Relaxed structures: TaW2MoSe8

In TaW2MoSe8, every Ta atom was replaced by V, Nb or Re. Each began in the structure of TaW2MoSe8, and the atoms and the lattice relaxed within its symmetry.

TaW2MoSe8 (Imm2), relaxed in rev-vdW-DF2 (VASP):
{"group": "Imm2", "cell": {"a": 3.342, "b": 25.877, "c": 5.792}, "sites": [["Mo", "2a", 0, 0, 0.6664], ["Se", "4d", 0, 0.0657, 0.3366], ["Se", "4d", 0, 0.1854, 0.6665], ["Se", "4d", 0, 0.3146, 0.6667], ["Se", "4d", 0, 0.4352, 0.3299], ["Ta", "2b", 0, 0.5, 0.6679], ["W", "4d", 0, 0.25, 0.3332]]}

VW2MoSe8 (Imm2), relaxed in rev-vdW-DF2 (VASP):
{"group": "Imm2", "cell": {"a": 3.306, "b": 25.736, "c": 5.733}, "sites": [["Mo", "2a", 0, 0, 0.3322], ["Se", "4d", 0, 0.0625, 0.6733], ["Se", "4d", 0, 0.1845, 0.3332], ["Se", "4d", 0, 0.3154, 0.3325], ["Se", "4d", 0, 0.436, 0.6613], ["V", "2b", 0, 0.5, 0.3348], ["W", "4d", 0, 0.2501, 0.6661]]}

NbW2MoSe8 (Imm2), relaxed in r2SCAN+D3(BJ) (VASP):
{"group": "Imm2", "cell": {"a": 3.343, "b": 25.81, "c": 5.789}, "sites": [["Mo", "2a", 0, 0, 0.6619], ["Nb", "2b", 0, 0.5, 0.6729], ["Se", "4d", 0, 0.0656, 0.3368], ["Se", "4d", 0, 0.1861, 0.6664], ["Se", "4d", 0, 0.3139, 0.6665], ["Se", "4d", 0, 0.4363, 0.3299], ["W", "4d", 0, 0.25, 0.3331]]}

NbW2MoSe8 (Imm2), relaxed in rev-vdW-DF2 (VASP):
{"group": "Imm2", "cell": {"a": 3.342, "b": 25.833, "c": 5.789}, "sites": [["Mo", "2a", 0, 0, 0.3362], ["Nb", "2b", 0, 0.5, 0.3289], ["Se", "4d", 0, 0.0662, 0.6629], ["Se", "4d", 0, 0.1853, 0.3338], ["Se", "4d", 0, 0.3147, 0.3337], ["Se", "4d", 0, 0.4354, 0.67], ["W", "4d", 0, 0.25, 0.6671]]}
